Relaxed structures: GeO2

In GeO2, one Ge atom in 8 was replaced by P or Co. All runs used one cell of 24 atoms, in which the atoms and the lattice relaxed.

P substituting for Ge in GeO2 (P41212), 1 in 8, relaxed in r2SCAN (our DFT code):
{"group": "C2", "cell": {"a": 15.831, "b": 7.088, "c": 7.103, "beta": 116.62}, "sites": [["Ge", "2b", 0, 0.3247, 0.5], ["Ge", "4c", 0.1241, 0.9915, 0.4391], ["Ge", "4c", 0.1251, 0.5046, 0.9537], ["Ge", "4c", 0.2492, 0.6789, 0.751], ["O", "4c", 0.0183, 0.9512, 0.1916], ["O", "4c", 0.0235, 0.4687, 0.7192], ["O", "4c", 0.0899, 0.706, 0.0613], ["O", "4c", 0.1011, 0.1882, 0.5565], ["O", "4c", 0.1406, 0.7916, 0.5963], ["O", "4c", 0.1489, 0.3217, 0.1355], ["O", "4c", 0.2248, 0.0127, 0.3996], ["O", "4c", 0.2316, 0.5602, 0.9493], ["P", "2a", 0, 0.8247, 0]]}

P substituting for Ge in GeO2 (P41212), 1 in 8, relaxed in PBEsol (our DFT code):
{"group": "C2", "cell": {"a": 15.956, "b": 7.099, "c": 7.114, "beta": 116.42}, "sites": [["Ge", "2b", 0, 0.3226, 0.5], ["Ge", "4c", 0.1242, 0.9916, 0.4375], ["Ge", "4c", 0.1251, 0.5044, 0.9516], ["Ge", "4c", 0.2492, 0.681, 0.751], ["O", "4c", 0.018, 0.9511, 0.1918], ["O", "4c", 0.0229, 0.4687, 0.7188], ["O", "4c", 0.0899, 0.7056, 0.0618], ["O", "4c", 0.1017, 0.1883, 0.5577], ["O", "4c", 0.1404, 0.7913, 0.5962], ["O", "4c", 0.1485, 0.3219, 0.1356], ["O", "4c", 0.2252, 0.0121, 0.3995], ["O", "4c", 0.2319, 0.5608, 0.9502], ["P", "2a", 0, 0.8235, 0]]}

P substituting for Ge in GeO2 (P41212), 1 in 8, relaxed in r2SCAN+rVV10 (our DFT code):
{"group": "C2", "cell": {"a": 15.553, "b": 6.966, "c": 6.983, "beta": 116.63}, "sites": [["Ge", "2b", 0, 0.3335, 0.5], ["Ge", "4c", 0.1241, 0.9928, 0.4479], ["Ge", "4c", 0.1244, 0.5032, 0.96], ["Ge", "4c", 0.249, 0.671, 0.7508], ["O", "4c", 0.0162, 0.9613, 0.194], ["O", "4c", 0.0191, 0.4767, 0.7221], ["O", "4c", 0.0923, 0.7126, 0.0698], ["O", "4c", 0.1039, 0.1942, 0.5709], ["O", "4c", 0.1378, 0.7876, 0.6037], ["O", "4c", 0.1457, 0.3128, 0.1386], ["O", "4c", 0.2282, 0.0068, 0.4123], ["O", "4c", 0.2338, 0.5475, 0.9545], ["P", "2a", 0, 0.8332, 0]]}

P substituting for Ge in GeO2 (P41212), 1 in 8, relaxed in HSE06 (our DFT code):
{"group": "C2", "cell": {"a": 16.131, "b": 7.236, "c": 7.263, "beta": 116.73}, "sites": [["Ge", "2b", 0, 0.3145, 0.5], ["Ge", "4c", 0.1239, 0.9899, 0.428], ["Ge", "4c", 0.1261, 0.5064, 0.9463], ["Ge", "4c", 0.2494, 0.6881, 0.7513], ["O", "4c", 0.0213, 0.9384, 0.1884], ["O", "4c", 0.0297, 0.4574, 0.7159], ["O", "4c", 0.0867, 0.6978, 0.0491], ["O", "4c", 0.0968, 0.1804, 0.5365], ["O", "4c", 0.1447, 0.7964, 0.586], ["O", "4c", 0.1533, 0.3329, 0.1308], ["O", "4c", 0.22, 0.0213, 0.3826], ["O", "4c", 0.2283, 0.5766, 0.9415], ["P", "2a", 0, 0.8144, 0]]}

P substituting for Ge in GeO2 (P41212), 1 in 8, relaxed in LDA (CP2K):
{"group": "C2", "cell": {"a": 15.517, "b": 6.902, "c": 6.929, "beta": 116.46}, "sites": [["Ge", "2b", 0, 0.3316, 0.5], ["Ge", "4c", 0.1244, 0.9932, 0.4468], ["Ge", "4c", 0.1247, 0.5025, 0.9568], ["Ge", "4c", 0.2492, 0.6732, 0.7509], ["O", "4c", 0.0163, 0.9602, 0.1956], ["O", "4c", 0.0203, 0.4761, 0.7214], ["O", "4c", 0.0927, 0.7099, 0.0707], ["O", "4c", 0.1033, 0.1939, 0.5686], ["O", "4c", 0.1392, 0.7889, 0.6035], ["O", "4c", 0.1464, 0.314, 0.1371], ["O", "4c", 0.2271, 0.0081, 0.4094], ["O", "4c", 0.2331, 0.5489, 0.9522], ["P", "2a", 0, 0.8306, 0]]}

Co substituting for Ge in GeO2 (P41212), 1 in 8, spin-polarized, relaxed in r2SCAN (our DFT code) (doubtful):
{"group": "C2", "cell": {"a": 15.849, "b": 7.105, "c": 7.114, "beta": 116.42}, "sites": [["Co", "2a", 0, 0.8283, 0], ["Ge", "2b", 0, 0.3248, 0.5], ["Ge", "4c", 0.1248, 0.4953, 0.9458], ["Ge", "4c", 0.1266, 0.0035, 0.4567], ["Ge", "4c", 0.2496, 0.1748, 0.2501], ["O", "4c", 0.0204, 0.4673, 0.7158], ["O", "4c", 0.024, 0.9722, 0.2238], ["O", "4c", 0.103, 0.6915, 0.0664], ["O", "4c", 0.1045, 0.1976, 0.5791], ["O", "4c", 0.1457, 0.3009, 0.1109], ["O", "4c", 0.1483, 0.8089, 0.6217], ["O", "4c", 0.2278, 0.5255, 0.9171], ["O", "4c", 0.2297, 0.0359, 0.4289]]}

Co substituting for Ge in GeO2 (P41212), 1 in 8, spin-polarized, relaxed in PBEsol (our DFT code):
{"group": "C2", "cell": {"a": 16.004, "b": 7.131, "c": 7.151, "beta": 116.29}, "sites": [["Co", "2a", 0, 0.827, 0], ["Ge", "2b", 0, 0.3214, 0.5], ["Ge", "4c", 0.1249, 0.4946, 0.9422], ["Ge", "4c", 0.1269, 0.0041, 0.4547], ["Ge", "4c", 0.2498, 0.1774, 0.2507], ["O", "4c", 0.0202, 0.4653, 0.7151], ["O", "4c", 0.0252, 0.9722, 0.2226], ["O", "4c", 0.1015, 0.691, 0.0606], ["O", "4c", 0.1048, 0.1969, 0.5797], ["O", "4c", 0.1458, 0.3015, 0.1101], ["O", "4c", 0.1482, 0.8099, 0.6212], ["O", "4c", 0.2278, 0.5252, 0.915], ["O", "4c", 0.2303, 0.0378, 0.4302]]}

Co substituting for Ge in GeO2 (P41212), 1 in 8, spin-polarized, relaxed in r2SCAN+rVV10 (our DFT code):
{"group": "C2", "cell": {"a": 15.555, "b": 6.966, "c": 6.982, "beta": 116.42}, "sites": [["Co", "2a", 0, 0.8369, 0], ["Ge", "2b", 0, 0.333, 0.5], ["Ge", "4c", 0.1248, 0.4962, 0.9544], ["Ge", "4c", 0.1261, 0.0026, 0.4638], ["Ge", "4c", 0.2494, 0.1665, 0.2498], ["O", "4c", 0.0179, 0.477, 0.7192], ["O", "4c", 0.0201, 0.9809, 0.2273], ["O", "4c", 0.1062, 0.6983, 0.0802], ["O", "4c", 0.1074, 0.204, 0.5898], ["O", "4c", 0.1427, 0.2955, 0.1178], ["O", "4c", 0.1453, 0.8014, 0.6268], ["O", "4c", 0.2309, 0.5178, 0.928], ["O", "4c", 0.2318, 0.0248, 0.4356]]}

Co substituting for Ge in GeO2 (P41212), 1 in 8, spin-polarized, relaxed in HSE06 (our DFT code):
{"group": "C2", "cell": {"a": 16.169, "b": 7.268, "c": 7.275, "beta": 116.5}, "sites": [["Co", "2a", 0, 0.8175, 0], ["Ge", "2b", 0, 0.3147, 0.5], ["Ge", "4c", 0.125, 0.4952, 0.9359], ["Ge", "4c", 0.1268, 0.0035, 0.4465], ["Ge", "4c", 0.2499, 0.185, 0.2505], ["O", "4c", 0.0244, 0.4547, 0.712], ["O", "4c", 0.0288, 0.9593, 0.2184], ["O", "4c", 0.0984, 0.684, 0.0485], ["O", "4c", 0.1006, 0.1892, 0.5627], ["O", "4c", 0.15, 0.309, 0.1031], ["O", "4c", 0.1521, 0.8173, 0.6134], ["O", "4c", 0.2238, 0.5377, 0.9049], ["O", "4c", 0.2262, 0.0491, 0.4185]]}

Co substituting for Ge in GeO2 (P41212), 1 in 8, spin-polarized, relaxed in LDA (CP2K):
{"group": "C2", "cell": {"a": 15.534, "b": 6.919, "c": 6.946, "beta": 116.27}, "sites": [["Co", "2a", 0, 0.8345, 0], ["Ge", "2b", 0, 0.3297, 0.5], ["Ge", "4c", 0.1247, 0.4948, 0.9494], ["Ge", "4c", 0.1266, 0.0039, 0.4622], ["Ge", "4c", 0.2493, 0.1698, 0.2498], ["O", "4c", 0.0186, 0.4738, 0.7178], ["O", "4c", 0.0223, 0.9794, 0.2282], ["O", "4c", 0.1048, 0.6948, 0.0737], ["O", "4c", 0.1064, 0.2025, 0.5878], ["O", "4c", 0.1436, 0.296, 0.114], ["O", "4c", 0.1471, 0.8052, 0.6273], ["O", "4c", 0.2293, 0.5181, 0.9216], ["O", "4c", 0.2311, 0.0296, 0.4342]]}
